Relaxed structures: MnPt2Ni9

In MnPt2Ni9, one Pt atom in 4 was replaced by Co, Cu or Ag. All runs used one cell of 24 atoms, in which the atoms and the lattice relaxed.

MnPt2Ni9 (P2/m), spin-polarized, relaxed in PBEsol:
{"group": "P2/m", "cell": {"a": 5.054, "b": 3.567, "c": 7.993, "beta": 108.41}, "sites": [["Mn", "1a", 0, 0, 0], ["Ni", "1d", 0.5, 0, 0], ["Ni", "1f", 0, 0.5, 0.5], ["Ni", "1h", 0.5, 0.5, 0.5], ["Ni", "2m", 0.1633, 0, 0.3266], ["Ni", "2n", 0.1636, 0.5, 0.8384], ["Ni", "2n", 0.3253, 0.5, 0.1616], ["Pt", "2m", 0.3337, 0, 0.6675]]}

Co substituting for Pt in MnPt2Ni9 (P2/m), 1 in 4, spin-polarized, relaxed in PBEsol:
24
Lattice="5.023 -0.0009 3.5505 -5.023 0.0009 3.5505 2.5129 -7.5385 0" pbc="T T T"
Ni 3.762 -6.29 1.741
Ni 1.264 -6.29 1.811
Ni -1.237 -3.801 1.812
Ni 1.238 -3.801 1.814
Ni -1.23 -1.214 1.785
Ni 1.23 -1.214 1.773
Ni 0.001 -7.485 3.55
Mn 2.519 -7.535 3.55
Ni 5.026 -7.532 3.55
Mn 7.53 -7.535 3.55
Ni -2.469 -5.077 3.55
Ni 2.471 -5.075 3.55
Co 0 -5.035 3.55
Pt 5.025 -5.033 3.55
Pt -2.517 -2.512 3.55
Ni -0.001 -2.512 3.55
Pt 2.518 -2.512 3.55
Ni 5.024 -2.475 3.55
Ni 1.264 -6.29 5.29
Ni -1.237 -3.801 5.289
Ni 1.238 -3.801 5.287
Ni -1.23 -1.214 5.316
Ni 1.23 -1.214 5.328
Ni 3.762 -6.29 5.36

Cu substituting for Pt in MnPt2Ni9 (P2/m), 1 in 4, spin-polarized, relaxed in PBEsol:
24
Lattice="5.0282 -0.0016 3.5494 -5.0282 0.0016 3.5494 2.5165 -7.5483 0" pbc="T T T"
Ni 3.76 -6.309 1.749
Ni 1.273 -6.309 1.798
Ni -1.246 -3.795 1.792
Ni 1.247 -3.796 1.795
Ni -1.232 -1.219 1.785
Ni 1.232 -1.219 1.775
Ni 0 -7.527 3.549
Mn 2.525 -7.541 3.549
Ni 5.032 -7.547 3.549
Mn 7.536 -7.534 3.549
Ni -2.49 -5.068 3.549
Ni 2.495 -5.077 3.549
Cu 0.002 -5.042 3.549
Pt 5.031 -5.043 3.549
Pt -2.513 -2.517 3.549
Ni 0.001 -2.497 3.549
Pt 2.515 -2.518 3.549
Ni 5.029 -2.471 3.549
Ni 1.273 -6.309 5.3
Ni 3.76 -6.309 5.349
Ni -1.246 -3.795 5.307
Ni 1.247 -3.796 5.304
Ni -1.232 -1.219 5.314
Ni 1.232 -1.219 5.324

Ag substituting for Pt in MnPt2Ni9 (P2/m), 1 in 4, spin-polarized, relaxed in PBEsol:
24
Lattice="5.0638 -0.0014 3.5695 -5.0638 0.0014 3.5695 2.534 -7.5991 0" pbc="T T T"
Ni 1.304 -6.381 1.767
Ni 3.764 -6.382 1.799
Ni 1.276 -3.789 1.764
Ni 3.789 -3.79 1.81
Ni -1.24 -1.231 1.781
Ni 1.241 -1.232 1.781
Mn -2.522 -7.587 3.57
Mn 2.525 -7.593 3.57
Ni -2.552 -5.104 3.57
Ag 0.001 -5.072 3.57
Ni 2.555 -5.109 3.57
Pt 5.065 -5.076 3.57
Pt -2.51 -2.534 3.57
Ni 0.001 -2.46 3.57
Pt 2.513 -2.527 3.57
Ni 5.065 -2.482 3.57
Ni -2.532 -0.029 3.57
Ni 2.531 -0.004 3.57
Ni 3.764 -6.382 5.34
Ni 3.789 -3.79 5.329
Ni 1.304 -6.381 5.372
Ni 1.276 -3.789 5.375
Ni -1.24 -1.231 5.358
Ni 1.241 -1.232 5.358
